Computed properties of Rb2MgCdF6 (Fm-3m)

The starting structure is a calculated one from the Alexandria database (agm004484962).

The geometry is from HSE06 (420 eV cutoff) under symmetry constraints. Values from r2SCAN, the machine-learned potential SevenNet-l3i5 and r2SCAN+D3(BJ)-ATM follow a separate relaxation.

Computing times, on virtual CPUs of a shared AMD EPYC server
Method | k-points | One run
HSE06 | 6×6×6 | 46 s on 4 CPUs
r2SCAN | 6×6×6 | 30 s on 1 CPU
r2SCAN+D3(BJ)-ATM | 6×6×6 | 43 s on 1 CPU
HSE12s | 3×3×3 | 33 s on 1 CPU
SevenNet-l3i5 | n/a | under 1 s on 1 CPU
One run is the wall time to compute the 10-atom cell from scratch, at fixed geometry with those k-points, plus any analysis of its bands, orbitals and charges, which differs between methods. Semilocal runs correct the energies, forces and stresses of HSE12s for a coarse k-mesh, and a single run's time leaves them out.

data_Rb2MgCdF6
_symmetry_space_group_name_H-M 'Fm-3m'
_symmetry_Int_Tables_number 225
_cell_length_a 8.503
_cell_length_b 8.503
_cell_length_c 8.503
_cell_angle_alpha 90
_cell_angle_beta 90
_cell_angle_gamma 90
loop_
_atom_site_label
_atom_site_fract_x
_atom_site_fract_y
_atom_site_fract_z
F1 0 0 0.2366
Mg1 0 0 0
Rb1 0.25 0.25 0.25
Cd1 0 0 0.5

Mg has 6 F at 2.01 Å; Cd has 6 F at 2.24 Å.

Property | Method and value
Band gap (eV) | HSE06 gives 7.29, r2SCAN gives 6.04, r2SCAN+D3(BJ)-ATM gives 6.08
Formation energy (eV/atom) | HSE06 gives −2.976, r2SCAN gives −3.139, SevenNet-l3i5 gives −2.903, r2SCAN+D3(BJ)-ATM gives −3.170
Volume per atom (Å³) | HSE06 gives 15.37, r2SCAN gives 15.07, SevenNet-l3i5 gives 15.91, r2SCAN+D3(BJ)-ATM gives 14.93
Bulk modulus (GPa) | SevenNet-l3i5 gives 61
Harmonic-mean electron mass (m_e) | r2SCAN gives 0.540, r2SCAN+D3(BJ)-ATM gives 0.539
Shear modulus (GPa) | SevenNet-l3i5 gives 31
Debye temperature from elasticity (K) | SevenNet-l3i5 gives 350
Highest TO phonon at Γ (cm⁻¹) | SevenNet-l3i5 gives 471

In HSE06 the gap is direct.

At 0 K, PBEsol in a DFT program finds no imaginary vibration at the zone centre.